Relaxed structures: Cd7Se3Te4

Shear strain was applied to Cd7Se3Te4 between [1-100] and [0001]. The strain is the decrease of the right angle between them, in hundredths of a radian. Indices refer to the conventional cell of the ordered crystal (R3m). On the cubic axes of the simpler crystal in which Se and Te aren't told apart, [0001] is of the type <111> and [1-100] is of the type <211>. Only the atoms relaxed in the strained cells.

Cd7Se3Te4 (R3m), +1.2% shear strain between [1-100] and [0001], relaxed in r2SCAN (VASP):
{"group": "Cm", "cell": {"a": 7.816, "b": 4.513, "c": 25.865, "beta": 95.09}, "sites": [["Cd", "2a", 0.0707, 0, 0.2143], ["Cd", "2a", 0.1431, 0.5, 0.9312], ["Cd", "2a", 0.2092, 0, 0.6305], ["Cd", "2a", 0.2881, 0.5, 0.3647], ["Cd", "2a", 0.3602, 0, 0.0812], ["Cd", "2a", 0.4263, 0.5, 0.7811], ["Cd", "2a", 0.4986, 0, 0.4973], ["Se", "2a", 0.0336, 0.5, 0.6007], ["Se", "2a", 0.323, 0.5, 0.4678], ["Se", "2a", 0.395, 0, 0.1844], ["Te", "2a", 0.1093, 0, 0.3244], ["Te", "2a", 0.1813, 0.5, 0.0409], ["Te", "2a", 0.2474, 0, 0.7407], ["Te", "2a", 0.4642, 0.5, 0.8908]]}

Cd7Se3Te4 (R3m), +1.2% shear strain between [1-100] and [0001], relaxed in PBEsol (VASP):
{"group": "Cm", "cell": {"a": 7.747, "b": 4.472, "c": 25.623, "beta": 95.1}, "sites": [["Cd", "2a", 0.0703, 0, 0.2142], ["Cd", "2a", 0.143, 0.5, 0.9312], ["Cd", "2a", 0.2095, 0, 0.6307], ["Cd", "2a", 0.2879, 0.5, 0.3646], ["Cd", "2a", 0.3602, 0, 0.081], ["Cd", "2a", 0.4264, 0.5, 0.7812], ["Cd", "2a", 0.4986, 0, 0.4973], ["Se", "2a", 0.0339, 0.5, 0.601], ["Se", "2a", 0.323, 0.5, 0.4678], ["Se", "2a", 0.3947, 0, 0.1843], ["Te", "2a", 0.1091, 0, 0.3244], ["Te", "2a", 0.1814, 0.5, 0.0407], ["Te", "2a", 0.2476, 0, 0.7409], ["Te", "2a", 0.4642, 0.5, 0.8908]]}

Cd7Se3Te4 (R3m), +2.4% shear strain between [1-100] and [0001], relaxed in r2SCAN (VASP):
{"group": "Cm", "cell": {"a": 7.817, "b": 4.513, "c": 25.835, "beta": 94.41}, "sites": [["Cd", "2a", 0.0698, 0, 0.2143], ["Cd", "2a", 0.1425, 0.5, 0.9312], ["Cd", "2a", 0.2081, 0, 0.6306], ["Cd", "2a", 0.2879, 0.5, 0.3647], ["Cd", "2a", 0.36, 0, 0.0812], ["Cd", "2a", 0.4256, 0.5, 0.7811], ["Cd", "2a", 0.4982, 0, 0.4973], ["Se", "2a", 0.0335, 0.5, 0.6007], ["Se", "2a", 0.3235, 0.5, 0.4678], ["Se", "2a", 0.3952, 0, 0.1844], ["Te", "2a", 0.1104, 0, 0.3244], ["Te", "2a", 0.1824, 0.5, 0.0409], ["Te", "2a", 0.2481, 0, 0.7407], ["Te", "2a", 0.465, 0.5, 0.8908]]}

Cd7Se3Te4 (R3m), +2.4% shear strain between [1-100] and [0001], relaxed in PBEsol (VASP):
{"group": "Cm", "cell": {"a": 7.747, "b": 4.472, "c": 25.593, "beta": 94.41}, "sites": [["Cd", "2a", 0.0692, 0, 0.2142], ["Cd", "2a", 0.1425, 0.5, 0.9312], ["Cd", "2a", 0.2086, 0, 0.6307], ["Cd", "2a", 0.2878, 0.5, 0.3646], ["Cd", "2a", 0.36, 0, 0.081], ["Cd", "2a", 0.4256, 0.5, 0.7812], ["Cd", "2a", 0.4982, 0, 0.4973], ["Se", "2a", 0.0339, 0.5, 0.601], ["Se", "2a", 0.3235, 0.5, 0.4678], ["Se", "2a", 0.3946, 0, 0.1843], ["Te", "2a", 0.1103, 0, 0.3243], ["Te", "2a", 0.1825, 0.5, 0.0407], ["Te", "2a", 0.2482, 0, 0.7409], ["Te", "2a", 0.465, 0.5, 0.8908]]}

Cd7Se3Te4 (R3m), +3.6% shear strain between [1-100] and [0001], relaxed in r2SCAN (VASP):
{"group": "Cm", "cell": {"a": 7.817, "b": 4.513, "c": 25.806, "beta": 93.73}, "sites": [["Cd", "2a", 0.069, 0, 0.2143], ["Cd", "2a", 0.1418, 0.5, 0.9312], ["Cd", "2a", 0.207, 0, 0.6306], ["Cd", "2a", 0.2878, 0.5, 0.3647], ["Cd", "2a", 0.3598, 0, 0.0812], ["Cd", "2a", 0.4248, 0.5, 0.7811], ["Cd", "2a", 0.4978, 0, 0.4973], ["Se", "2a", 0.0334, 0.5, 0.6007], ["Se", "2a", 0.324, 0.5, 0.4678], ["Se", "2a", 0.3953, 0, 0.1844], ["Te", "2a", 0.1115, 0, 0.3244], ["Te", "2a", 0.1836, 0.5, 0.0409], ["Te", "2a", 0.2486, 0, 0.7407], ["Te", "2a", 0.4657, 0.5, 0.8908]]}

Cd7Se3Te4 (R3m), +3.6% shear strain between [1-100] and [0001], relaxed in PBEsol (VASP):
{"group": "Cm", "cell": {"a": 7.748, "b": 4.472, "c": 25.565, "beta": 93.73}, "sites": [["Cd", "2a", 0.0682, 0, 0.2142], ["Cd", "2a", 0.1419, 0.5, 0.9312], ["Cd", "2a", 0.2075, 0, 0.6307], ["Cd", "2a", 0.2877, 0.5, 0.3646], ["Cd", "2a", 0.3597, 0, 0.081], ["Cd", "2a", 0.4249, 0.5, 0.7812], ["Cd", "2a", 0.4978, 0, 0.4973], ["Se", "2a", 0.0339, 0.5, 0.601], ["Se", "2a", 0.324, 0.5, 0.4678], ["Se", "2a", 0.3947, 0, 0.1843], ["Te", "2a", 0.1115, 0, 0.3243], ["Te", "2a", 0.1835, 0.5, 0.0407], ["Te", "2a", 0.2489, 0, 0.7409], ["Te", "2a", 0.4658, 0.5, 0.8908]]}
